Crystal record: LaMnSbO6 (P-31c)

The starting structure is that of DyCrTeO6 (P-31c), with Cr replaced by Mn, Te replaced by Sb, and Dy replaced by La.

VASP relaxed the atoms and the lattice in PBE+U, with PBE PAW potentials (O, Mn_pv, Sb, La), a 520 eV cutoff, Gaussian smearing of 0.05 eV, U = 3.9 eV on Mn d and 5×5×2 k-points along the computed cell's own vectors. r2SCAN was run once at that geometry, with no U, from the same starting spins. The spins are collinear and spin–orbit coupling is left out, so no moment has an orbital part. An atom's moment is the part within a sphere round it, so the atoms' moments needn't add up to the cell's. In a test, such moments on V to Ni lay typically 0.2 to 0.4 μB from measured ordered moments. In a test, a search of spin orders like the one below ended with antiparallel spins for three in four known antiferromagnets, and with parallel ones for seven in eight ferromagnets.

Computing times, on virtual CPUs of a shared server
Method | k-points | Work | Runs | Total CPU time
PBE+U (VASP) | 5×5×2 | 1 cell of 18 atoms, relaxed | 3 | 23 min
r2SCAN (VASP) | 5×5×2 | 1 cell of 18 atoms, fixed geometry | 1 | 29 min
A total includes any relaxation, mostly from another method's geometry, and further runs for band edges, spin states, other properties or references, whose cells and meshes can differ.

The PBE+U formation energy is against the pure elements, each relaxed by the same method but with no U on Mn. It includes the fitted corrections of Wang et al. (2021) that the Materials Project uses: −0.687 eV for each O and −1.668 eV for each Mn. In a test on known compounds, such values lay typically 0.05 eV per atom from measured enthalpies, and over 0.18 in one case of ten. It doesn't show whether the crystal is stable against other compounds.

Net spin moment of the 18-atom cell: PBE+U gives 6.00 μB, r2SCAN gives 6.00 μB
Formation energy: PBE+U gives −2.551 eV/atom
Volume: PBE+U gives 13.59 Å³ per atom

In PBE+U the state given has parallel spins, and a gap at the computed k-points. Its spins started with sizes of 5 μB on Mn. The crystal was first relaxed from a start with parallel spins, and one other pattern of signs was then tried at that geometry. The first state is the one given. The other had antiparallel spins that cancel, and lay within 1 meV per atom of Mn of it, above or below. So small a difference leaves the true order open. The relaxation kept the symmetry of the atoms and their starting spins. Any distortions of under 0.02 Å were then averaged out.

The crystal is trigonal (P-31c). Its 18-atom cell in POSCAR format:
LaMnSbO6
1.0
5.193 0 0
-2.5965 4.4973 0
0 0 10.4768
O Mn Sb La
12 2 2 2
Direct
0.6228 0.6333 0.3549
0.0105 0.3772 0.3549
0.3667 0.9895 0.3549
0.3772 0.3667 0.6451
0.9895 0.6228 0.6451
0.6333 0.0105 0.6451
0.3667 0.3772 0.1451
0.0105 0.6333 0.1451
0.6228 0.9895 0.1451
0.6333 0.6228 0.8549
0.9895 0.3667 0.8549
0.3772 0.0105 0.8549
0.3333 0.6667 0.25
0.6667 0.3333 0.75
0.3333 0.6667 0.75
0.6667 0.3333 0.25
0 0 0.5
0 0 0

Spin moments in μB, in the same order of atoms:
PBE+U: −0.03 −0.03 −0.03 −0.03 −0.03 −0.03 −0.03 −0.03 −0.03 −0.03 −0.03 −0.03 3.10 3.10 0.02 0.02 0.01 0.01
r2SCAN: 0.00 0.00 0.00 0.00 0.00 0.00 0.00 0.00 0.00 0.00 0.00 0.00 2.88 2.88 0.02 0.02 0.01 0.01